Ti3C2Ta (P63/mmc)

This crystal was modelled from Ti3C2Si (P63/mmc) by replacing Si by Ta.

The geometry is from r2SCAN (VASP, 520 eV cutoff) under symmetry constraints. Values from PBEsol (VASP) and the machine-learned potential PET-OMat-S follow a separate relaxation.

Computing times, on virtual CPUs of a shared server
Method | k-points | One run
r2SCAN (VASP) | 12×12×2 | not given
r2SCAN (GPAW) | 12×12×2 | 4.2 min on 8 CPUs
PBEsol (VASP) | 12×12×2 | not given
LAK (VASP) | 12×12×2 | not given
PET-OMat-S | n/a | under 1 s on 1 CPU
One run is the wall time to compute the 12-atom cell from scratch, at fixed geometry with those k-points, plus any analysis of its bands, orbitals and charges, which differs between methods.

The density of states is a broadened average over interpolated bands, and can be 20% or more from the value at the Fermi level itself. The formation energy's elemental references include diamond-cubic C.

data_Ti3C2Ta
_symmetry_space_group_name_H-M 'P63/mmc'
_symmetry_Int_Tables_number 194
_cell_length_a 3.028
_cell_length_b 3.028
_cell_length_c 19.654
_cell_angle_alpha 90
_cell_angle_beta 90
_cell_angle_gamma 120
loop_
_atom_site_label
_atom_site_fract_x
_atom_site_fract_y
_atom_site_fract_z
C1 0.3333 0.6667 0.0659
Ta1 0 0 0.25
Ti1 0.6667 0.3333 0.1236
Ti2 0 0 0

At 0 K, PBEsol finds no imaginary vibration at the zone centre.

Property | r2SCAN | PBEsol | PET-OMat-S
Formation energy (eV/atom) | −0.705 | −0.625 | −0.600
Volume per atom (Å³) | 13.00 | 12.65 | 13.04
Bulk modulus (GPa) | n/a | 189 | 170
Density of states within 0.4 eV of E_F (states/eV per atom) | 0.58 | 0.59 | n/a
Highest phonon at Γ (cm⁻¹) | n/a | 676 | 651

It has no band gap in r2SCAN, and the states at the Fermi level are mainly Ti d and Ta d.